Relaxed structures: CaCdAsCl

In CaCdAsCl, every Cl atom was replaced by Br or I. Each began in the structure of CaCdAsCl, and the atoms and the lattice relaxed within its symmetry.

CaCdAsBr (P-6m2), held on the lattice of CaCdAsCl, relaxed in PBEsol (VASP):
{"group": "P-6m2", "cell": {"a": 4.641, "c": 5.986}, "sites": [["As", "1e", "2/3", "1/3", 0], ["Br", "1b", 0, 0, 0.5], ["Ca", "1f", "2/3", "1/3", 0.5], ["Cd", "1a", 0, 0, 0]]}
